Relaxed structures: MgZnSiO4

One point defect at a time was put into MgZnSiO4: O vacancy (next to 1 Mg, 1 Si and 2 Zn); Si-on-Mg antisite; Zn vacancy. The perfect cell has 28 atoms. Its lattice was held, and the atoms relaxed.

MgZnSiO4 (Imma), relaxed in r2SCAN+D4:
{"group": "Imma", "cell": {"a": 5.604, "b": 5.737, "c": 8.457}, "sites": [["Mg", "4e", 0, 0.25, 0.3902], ["O", "8h", 0, 0.0355, 0.7485], ["O", "8i", 0.2455, 0.25, 0.956], ["Si", "4d", 0.25, 0.25, 0.75], ["Zn", "4a", 0, 0, 0]]}

A neutral O vacancy (next to 1 Mg, 1 Si and 2 Zn) in MgZnSiO4 (Imma), 28-atom cell, relaxed in r2SCAN:
27
Lattice="0 5.6175 0 5.7566 0 0 0 0 -8.4746" pbc="T T T"
O 1.214 4.104 -8.425
O 4.543 4.104 -8.425
Si 0 5.537 -8.434
Mg 2.878 4.288 -7.244
O 0 5.554 -6.726
Zn 1.259 1.602 -6.304
Zn 4.498 1.602 -6.304
O 2.878 0.144 -6.001
O 2.878 2.815 -5.984
Mg 0 4.092 -5.455
Si 2.878 0.045 -4.283
O 1.648 4.235 -4.263
O 4.109 4.235 -4.263
O 1.655 1.434 -4.201
O 4.102 1.434 -4.201
Si 2.878 2.832 -4.234
Mg 0 1.342 -3.069
O 2.878 2.858 -2.479
O 2.878 5.606 -2.501
Zn 1.443 4.217 -2.149
Zn 4.313 4.217 -2.149
O 0 2.797 -1.801
O 0 5.539 -1.711
Mg 2.878 1.414 -1.188
Si 0 2.715 -0.1
O 1.218 1.359 -0.009
O 4.539 1.359 -0.009

A neutral O vacancy (next to 1 Mg, 1 Si and 2 Zn) in MgZnSiO4 (Imma), 28-atom cell, relaxed in PBEsol:
27
Lattice="0 5.6223 0 5.7579 0 0 0 0 -8.5097" pbc="T T T"
O 1.217 4.108 -8.457
O 4.54 4.108 -8.457
Si 0 5.543 -8.468
Mg 2.879 4.294 -7.271
O 0 5.56 -6.75
Zn 1.262 1.597 -6.329
Zn 4.496 1.597 -6.329
O 2.879 0.152 -6.028
O 2.879 2.817 -6.011
Mg 0 4.077 -5.49
Si 2.879 0.044 -4.302
Si 2.879 2.837 -4.253
O 1.645 4.24 -4.283
O 4.113 4.24 -4.283
O 1.652 1.438 -4.22
O 4.106 1.438 -4.22
Mg 0 1.344 -3.08
O 2.879 2.863 -2.49
O 2.879 5.611 -2.514
Zn 1.442 4.221 -2.161
Zn 4.316 4.221 -2.161
O 0 2.801 -1.805
O 0 5.544 -1.717
Mg 2.879 1.416 -1.194
Si 0 2.72 -0.094
O 1.221 1.359 -0.005
O 4.536 1.359 -0.005

A neutral O vacancy (next to 1 Mg, 1 Si and 2 Zn) in MgZnSiO4 (Imma), 28-atom cell, relaxed in r2SCAN+D4:
27
Lattice="0 5.6037 0 5.7367 0 0 0 0 -8.4574" pbc="T T T"
O 1.213 4.094 -8.408
O 4.524 4.094 -8.408
Si 0 5.523 -8.416
Mg 2.868 4.281 -7.233
O 0 5.539 -6.709
Zn 1.255 1.599 -6.294
Zn 4.481 1.599 -6.294
O 2.868 0.146 -5.992
O 2.868 2.812 -5.975
Mg 0 4.078 -5.445
Si 2.868 0.045 -4.275
O 1.639 4.226 -4.255
O 4.097 4.226 -4.255
O 1.646 1.432 -4.195
O 4.091 1.432 -4.195
Si 2.868 2.826 -4.226
Mg 0 1.338 -3.063
O 2.868 2.85 -2.473
O 2.868 5.594 -2.496
Zn 1.438 4.206 -2.144
Zn 4.299 4.206 -2.144
O 0 2.787 -1.794
O 0 5.527 -1.708
Mg 2.868 1.41 -1.183
Si 0 2.708 -0.094
O 1.217 1.352 -0.007
O 4.519 1.352 -0.007

A neutral Si-on-Mg antisite in MgZnSiO4 (Imma), 28-atom cell, relaxed in r2SCAN:
28
Lattice="0 5.6175 0 5.7566 0 0 0 0 -8.4746" pbc="T T T"
Si 5.753 2.838 -8.435
Si 0.019 5.61 -8.441
O 4.542 4.22 -8.323
O 4.82 1.406 -8.204
Mg 2.797 4.218 -7.299
O 0.25 2.826 -6.689
O 0.256 5.607 -6.69
Zn 1.634 1.408 -6.483
Zn 4.52 1.406 -6.248
O 3.037 0.019 -5.971
O 3.032 2.801 -5.973
Mg 5.659 4.22 -5.405
Si 2.814 0.016 -4.263
O 1.595 1.408 -4.323
Si 2.812 2.811 -4.27
O 1.606 4.227 -4.306
O 4.045 1.413 -4.128
O 4.022 4.22 -4.083
Mg 5.701 1.409 -2.991
O 2.604 0.059 -2.474
O 2.585 2.775 -2.498
Zn 1.186 4.224 -2.209
Zn 4.087 4.21 -1.931
O 5.582 2.851 -1.713
O 5.572 5.578 -1.72
Si 2.806 1.432 -1.314
O 1.357 1.377 -0.245
O 1.22 4.211 -0.083

A neutral Si-on-Mg antisite in MgZnSiO4 (Imma), 28-atom cell, relaxed in PBEsol:
28
Lattice="0 5.6223 0 5.7579 0 0 0 0 -8.5097" pbc="T T T"
Si 0.005 2.828 -8.474
Si 0.014 5.611 -8.474
O 4.538 4.22 -8.365
O 4.783 1.404 -8.25
Mg 2.796 4.22 -7.332
O 0.239 2.824 -6.718
O 0.244 5.613 -6.718
Zn 1.623 1.408 -6.497
Zn 4.512 1.407 -6.28
O 3.033 0.019 -5.997
O 3.029 2.804 -5.999
Mg 5.655 4.221 -5.427
Si 2.82 0.015 -4.281
O 1.596 1.41 -4.333
Si 2.817 2.815 -4.288
O 1.603 4.23 -4.32
O 4.053 1.415 -4.149
O 4.031 4.225 -4.106
Mg 5.715 1.409 -3.01
O 2.619 0.054 -2.484
O 2.603 2.785 -2.507
Zn 1.192 4.229 -2.214
Zn 4.096 4.216 -1.943
O 5.585 2.851 -1.724
O 5.577 5.587 -1.727
Si 2.832 1.436 -1.316
O 1.345 1.395 -0.221
O 1.223 4.217 -0.081

A neutral Zn vacancy in MgZnSiO4 (Imma), 28-atom cell, spin-polarized, relaxed in r2SCAN:
{"group": "P2/m", "cell": {"a": 5.757, "b": 5.617, "c": 8.475, "beta": 90.0}, "sites": [["Mg", "2m", 0.2506, 0, 0.607], ["Mg", "2n", 0.2428, 0.5, 0.8868], ["O", "2m", 0.0436, 0, 0.2574], ["O", "2m", 0.4718, 0, 0.2413], ["O", "2n", 0.0478, 0.5, 0.2422], ["O", "2n", 0.4681, 0.5, 0.2415], ["O", "4o", 0.2482, 0.2418, 0.0409], ["O", "4o", 0.2731, 0.254, 0.4519], ["Si", "4o", 0.2509, 0.257, 0.2504], ["Zn", "1a", 0, 0, 0], ["Zn", "1d", 0.5, 0, 0], ["Zn", "1h", 0.5, 0.5, 0.5]]}

A neutral Zn vacancy in MgZnSiO4 (Imma), 28-atom cell, spin-polarized, relaxed in PBEsol:
{"group": "P2/m", "cell": {"a": 5.758, "b": 5.622, "c": 8.51, "beta": 90.0}, "sites": [["Mg", "2m", 0.251, 0, 0.6068], ["Mg", "2n", 0.2424, 0.5, 0.8871], ["O", "2m", 0.0426, 0, 0.2569], ["O", "2m", 0.4719, 0, 0.2413], ["O", "2n", 0.0476, 0.5, 0.242], ["O", "2n", 0.469, 0.5, 0.2417], ["O", "4o", 0.2483, 0.2417, 0.041], ["O", "4o", 0.2724, 0.2538, 0.4517], ["Si", "4o", 0.2516, 0.2564, 0.2505], ["Zn", "1a", 0, 0, 0], ["Zn", "1d", 0.5, 0, 0], ["Zn", "1h", 0.5, 0.5, 0.5]]}

A neutral Zn vacancy in MgZnSiO4 (Imma), 28-atom cell, spin-polarized, relaxed in r2SCAN+D4:
{"group": "P2/m", "cell": {"a": 5.737, "b": 5.604, "c": 8.457, "beta": 90.0}, "sites": [["Mg", "2m", 0.2504, 0, 0.6073], ["Mg", "2n", 0.243, 0.5, 0.8865], ["O", "2m", 0.0428, 0, 0.2572], ["O", "2m", 0.4719, 0, 0.2416], ["O", "2n", 0.0468, 0.5, 0.2425], ["O", "2n", 0.4683, 0.5, 0.2419], ["O", "4o", 0.2482, 0.2421, 0.0408], ["O", "4o", 0.2722, 0.2541, 0.4524], ["Si", "4o", 0.2505, 0.257, 0.2507], ["Zn", "1a", 0, 0, 0], ["Zn", "1d", 0.5, 0, 0], ["Zn", "1h", 0.5, 0.5, 0.5]]}
